Orthorhombic IrSbTe from first principles

IrSbTe was built from IrSbS (Pca21) by replacing S by Te.

How was it computed?
PBEsol: plane-wave DFT (VASP), gave the structure
HSEsol: hybrid DFT (VASP), at the PBEsol geometry
PET-OMat-S+D3(BJ): machine-learned potential, relaxed for itself

Computing times, on virtual CPUs of a shared server
Method | k-points | One run
PBEsol (VASP) | 4×4×4 | 3.4 min on 1 CPU
SCAN (VASP) | 4×4×4 | 5.8 min on 2 CPUs
HSEsol (VASP) | 2×2×2 | 1.9 min on 8 CPUs
PET-OMat-S+D3(BJ) | n/a | under 1 s on 1 CPU
One run is the wall time to compute the 12-atom cell from scratch, at fixed geometry with those k-points, plus any analysis of its bands, orbitals and charges, which differs between methods.

The HSEsol k-mesh misses a band edge, which was reached by a step of 0.41 eV along the PBEsol bands. Spin-orbit coupling is left out of the properties listed below, though the crystal holds Ir and Te.

Where are the atoms?
The crystal is orthorhombic (Pca21). Its primitive cell in fractional coordinates:
a, b, c = 6.402, 6.409, 6.4 Å; α, β, γ = 90°, 90°, 90°
Te 0.124 0.1263 0.6264
Te 0.876 0.8737 0.1264
Te 0.376 0.1263 0.1264
Te 0.624 0.8737 0.6264
Sb 0.3702 0.6195 0.3727
Sb 0.6298 0.3805 0.8727
Sb 0.1298 0.6195 0.8727
Sb 0.8702 0.3805 0.3727
Ir 0.4985 0.7486 0.0031
Ir 0.5015 0.2514 0.5031
Ir 0.0015 0.7486 0.5031
Ir 0.9985 0.2514 0.0031

What does the calculation predict?
Property | PBEsol | HSEsol | PET-OMat-S+D3(BJ)
Band gap (eV) | 0.45 | 1.13 | n/a
Formation energy (eV/atom) | −0.438 | n/a | −0.454
Volume per atom (Å³) | 21.88 | n/a | 21.92
Bulk modulus (GPa) | n/a | n/a | 139
Highest TO phonon at Γ (cm⁻¹) | 209 | n/a | 213

In PBEsol the gap is indirect; the valence edge is mainly Te p, Sb p and Ir p; the conduction edge is mainly Te p and Sb p. In Quantum ESPRESSO, PBEsol gives a formation energy of −0.396 eV/atom.

What is known of its stability?
At 0 K, PBEsol finds no imaginary vibration at the zone centre.